Crystal record: CeYCo6B4 (P6/mmm)

The starting structure is that of YCo3B2 (P6/mmm), with half of the Y replaced by Ce in one ordered arrangement.

The DFT code relaxed the cell in PBEsol, with the DFT code's soft PAW datasets, plane waves to 420 eV, Gaussian smearing of 0.1 eV. A copy was also relaxed with the machine-learned potential PET-OMat-S and r2SCAN.

Computing times, on virtual CPUs of a shared Intel Xeon (Granite Rapids) server
Method | k-points | One run
PBEsol | 7×7×5 | 45 s on 1 CPU
r2SCAN | 7×7×5 | 55 s on 1 CPU
PET-OMat-S | n/a | under 1 s on 1 CPU
One run is the wall time to compute the 12-atom cell from scratch, at fixed geometry with those k-points, plus any analysis of its bands, orbitals and charges, which differs between methods.

The density of states is a broadened average over interpolated bands, and can be 20% or more from the value at the Fermi level itself. The properties listed below are for a state with no moment on Co.

The crystal is hexagonal (P6/mmm). Its primitive cell in POSCAR format:
CeYCo6B4
1.0
2.4778 -4.2917 0
2.4778 4.2917 0
0 0 5.9801
B Co Y Ce
4 6 1 1
Direct
0.3333 0.6667 0
0.6667 0.3333 0
0.3333 0.6667 0.5
0.6667 0.3333 0.5
0.5 0 0.2501
0.5 0.5 0.2501
0 0.5 0.2501
0.5 0 0.7499
0.5 0.5 0.7499
0 0.5 0.7499
0 0 0
0 0 0.5

At 0 K, PBEsol finds no imaginary vibration at the zone centre.

Property | PBEsol | PET-OMat-S | r2SCAN
Formation energy (eV/atom) | −0.546 | −0.489 | −0.398
Volume per atom (Å³) | 10.60 | 10.95 | 10.75
Bulk modulus (GPa) | 228 | 200 | n/a
Density of states within 0.4 eV of E_F (states/eV per atom) | 0.58 | n/a | 0.53
Shear modulus (GPa) | 124 | 113 | n/a
Highest phonon at Γ (cm⁻¹) | 665 | 666 | n/a

It has no band gap in PBEsol, and the states at the Fermi level are mainly Co d.